SnPbPBr (P2/m)

This crystal was modelled from Pb2PBr (R-3m; itself made from PbSe by substitution) by making a 1 + 1 superlattice of Pb and Sn (10-10) planes (on the ordered crystal's own axes).

Quantum ESPRESSO relaxed the cell in PBEsol, with GBRV 1.5 ultrasoft PBEsol pseudopotentials, cutoffs of 60 Ry for the orbitals and 480 Ry for the density, and Gaussian smearing of 0.1 eV. A copy was also relaxed with the machine-learned potential PET-OMAD-S and PW91 (VASP).

Computing times, on virtual CPUs of a shared server
Method | k-points | One run
PBEsol (Quantum ESPRESSO) | 6×4×3 | 3 min on 8 CPUs
PW91 (VASP) | 6×4×3 | not given
rSCAN (GPAW) | 6×4×3 | not given
PET-OMAD-S | n/a | under 1 s on 1 CPU
One run is the wall time to compute the 8-atom cell from scratch, at fixed geometry with those k-points, plus any analysis of its bands, orbitals and charges, which differs between methods.

The formation energy's elemental references include the Br2 molecule and orthorhombic P.

Formation energy (eV/atom): PBEsol gives −0.370, PET-OMAD-S gives −0.357, PW91 gives −0.363
Volume per atom (Å³): PBEsol gives 27.38, PET-OMAD-S gives 27.42, PW91 gives 29.12
Bulk modulus (GPa): PET-OMAD-S gives 44

It has no band gap in PBEsol.

At 0 K, PET-OMAD-S finds no imaginary vibration in a supercell of 16 atoms.

The crystal is monoclinic (P2/m). Its primitive cell in POSCAR format:
SnPbPBr
1.0
-4.1738 0 0
0 0.0146 -7.1835
0 -7.3108 2.4093
P Br Sn Pb
2 2 2 2
Direct
0 0.5 0.5
0.5 0 0.5
0 0 0
0.5 0.5 0
0 0.2343 0.6966
0 0.7657 0.3034
0.5 0.736 0.7139
0.5 0.264 0.2861

Sn has 3 Br at 3.26 to 3.28 and 3 P at 2.78 to 2.81 Å.